Relaxed structures: W3SnS7Se

In W3SnS7Se, one S atom in 21 (site 7 of 7) was replaced by As or Bi. All runs used one cell of 36 atoms, in which the atoms and the lattice relaxed.

As substituting for S (site 7 of 7) in W3SnS7Se (P3m1), 1 in 21, relaxed in r2SCAN+rVV10:
{"group": "P31m", "cell": {"a": 5.712, "c": 24.834}, "sites": [["As", "1a", 0, 0, 0.6914], ["S", "1a", 0, 0, 0.0652], ["S", "1a", 0, 0, 0.1877], ["S", "1a", 0, 0, 0.5642], ["S", "2b", "1/3", "2/3", 0.0652], ["S", "2b", "1/3", "2/3", 0.1877], ["S", "2b", "1/3", "2/3", 0.5627], ["S", "2b", "1/3", "2/3", 0.6846], ["S", "3c", 0, 0.3327, 0.8093], ["S", "3c", 0, 0.3332, 0.4428], ["S", "3c", 0, 0.3334, 0.3105], ["Se", "3c", 0, 0.3336, 0.9374], ["Sn", "1a", 0, 0, 0.3768], ["Sn", "2b", "1/3", "2/3", 0.3768], ["W", "1a", 0, 0, 0.87], ["W", "2b", "1/3", "2/3", 0.8698], ["W", "3c", 0, 0.3333, 0.1264], ["W", "3c", 0, 0.3359, 0.6239]]}

As substituting for S (site 7 of 7) in W3SnS7Se (P3m1), 1 in 21, relaxed in rVV10:
{"group": "P31m", "cell": {"a": 5.8, "c": 24.811}, "sites": [["As", "1a", 0, 0, 0.6918], ["S", "1a", 0, 0, 0.0649], ["S", "1a", 0, 0, 0.1892], ["S", "1a", 0, 0, 0.5624], ["S", "2b", "1/3", "2/3", 0.0649], ["S", "2b", "1/3", "2/3", 0.1892], ["S", "2b", "1/3", "2/3", 0.5608], ["S", "2b", "1/3", "2/3", 0.6844], ["S", "3c", 0, 0.3326, 0.8088], ["S", "3c", 0, 0.3331, 0.4441], ["S", "3c", 0, 0.3334, 0.309], ["Se", "3c", 0, 0.3337, 0.939], ["Sn", "1a", 0, 0, 0.3767], ["Sn", "2b", "1/3", "2/3", 0.3768], ["W", "1a", 0, 0, 0.8703], ["W", "2b", "1/3", "2/3", 0.87], ["W", "3c", 0, 0.3333, 0.127], ["W", "3c", 0, 0.336, 0.6228]]}

Bi substituting for S (site 7 of 7) in W3SnS7Se (P3m1), 1 in 21, relaxed in r2SCAN+rVV10:
{"group": "P31m", "cell": {"a": 5.722, "c": 25.254}, "sites": [["Bi", "1a", 0, 0, 0.6983], ["S", "1a", 0, 0, 0.0683], ["S", "1a", 0, 0, 0.1887], ["S", "1a", 0, 0, 0.5602], ["S", "2b", "1/3", "2/3", 0.0683], ["S", "2b", "1/3", "2/3", 0.1887], ["S", "2b", "1/3", "2/3", 0.555], ["S", "2b", "1/3", "2/3", 0.6756], ["S", "3c", 0, 0.3322, 0.4394], ["S", "3c", 0, 0.3341, 0.3094], ["S", "3c", 0, 0.3344, 0.8167], ["Se", "3c", 0, 0.333, 0.9427], ["Sn", "1a", 0, 0, 0.3741], ["Sn", "2b", "1/3", "2/3", 0.3747], ["W", "1a", 0, 0, 0.8762], ["W", "2b", "1/3", "2/3", 0.8765], ["W", "3c", 0, "1/3", 0.1285], ["W", "3c", 0, 0.3427, 0.6154]]}

Bi substituting for S (site 7 of 7) in W3SnS7Se (P3m1), 1 in 21, relaxed in rVV10:
{"group": "P31m", "cell": {"a": 5.81, "c": 25.213}, "sites": [["Bi", "1a", 0, 0, 0.6996], ["S", "1a", 0, 0, 0.0679], ["S", "1a", 0, 0, 0.19], ["S", "1a", 0, 0, 0.559], ["S", "2b", "1/3", "2/3", 0.0679], ["S", "2b", "1/3", "2/3", 0.19], ["S", "2b", "1/3", "2/3", 0.5535], ["S", "2b", "1/3", "2/3", 0.676], ["S", "3c", 0, 0.3312, 0.4406], ["S", "3c", 0, 0.3343, 0.8159], ["S", "3c", 0, 0.335, 0.3078], ["Se", "3c", 0, 0.3332, 0.9441], ["Sn", "1a", 0, 0, 0.3735], ["Sn", "2b", "1/3", "2/3", 0.3747], ["W", "1a", 0, 0, 0.8763], ["W", "2b", "1/3", "2/3", 0.8765], ["W", "3c", 0, 0.3333, 0.1289], ["W", "3c", 0, 0.3431, 0.6148]]}
